Relaxed structures: CHfSiO6

Biaxial strain was applied to CHfSiO6 in the (100) plane. Positive strain is tensile. Indices refer to the conventional cell of the ordered crystal (P1). The atoms and the rest of the lattice relaxed, so that the only stress is the imposed one.

CHfSiO6 (P1), +1% biaxial strain in the (100) plane, relaxed in PBEsol (Quantum ESPRESSO):
9
Lattice="-1.1628 4.9503 0.0159 -0.359 1.2904 4.0899 5.3128 0.0126 -0.0126" pbc="T T T"
Si 3.76 2.596 0.152
O 4.658 1.34 0.538
O 3.256 3.461 1.497
O 0.967 3.872 1.531
Hf -0.533 5.191 1.593
O 1.743 1.803 1.993
C 1.897 3.135 2.126
O 2.026 3.48 3.456
O -1.116 5.091 3.495

CHfSiO6 (P1), +2% biaxial strain in the (100) plane, relaxed in PBEsol (Quantum ESPRESSO):
9
Lattice="-1.1743 4.9993 0.0265 -0.3655 1.3112 4.0636 5.3654 0.0127 -0.0166" pbc="T T T"
Si 3.801 2.616 0.155
O 4.707 1.361 0.543
O 3.277 3.489 1.485
O 0.981 3.929 1.536
Hf -0.528 5.253 1.584
O 1.732 1.838 1.975
C 1.911 3.172 2.112
O 2.059 3.504 3.443
O -1.13 5.136 3.478

CHfSiO6 (P1), +3% biaxial strain in the (100) plane, relaxed in PBEsol (Quantum ESPRESSO) (doubtful):
9
Lattice="-1.1858 5.0481 0.0449 -0.3706 1.3388 4.0408 5.418 0.0129 -0.0189" pbc="T T T"
Si 3.84 2.635 0.164
O 4.755 1.384 0.555
O 3.293 3.516 1.478
O 0.996 3.988 1.546
Hf -0.516 5.325 1.587
O 1.724 1.877 1.967
C 1.929 3.214 2.103
O 2.093 3.532 3.437
O -1.144 5.183 3.466

CHfSiO6 (P1), +3% biaxial strain in the (100) plane, other dimensions held, relaxed in PBEsol (Quantum ESPRESSO):
9
Lattice="-1.1858 5.0485 0.0099 -0.3615 1.3112 4.1167 5.418 0.0127 -0.0072" pbc="T T T"
Si 3.845 2.627 0.156
O 4.747 1.381 0.604
O 3.283 3.524 1.458
O 0.989 3.989 1.598
Hf -0.532 5.314 1.616
O 1.728 1.872 1.966
C 1.937 3.206 2.122
O 2.132 3.497 3.459
O -1.122 5.135 3.504
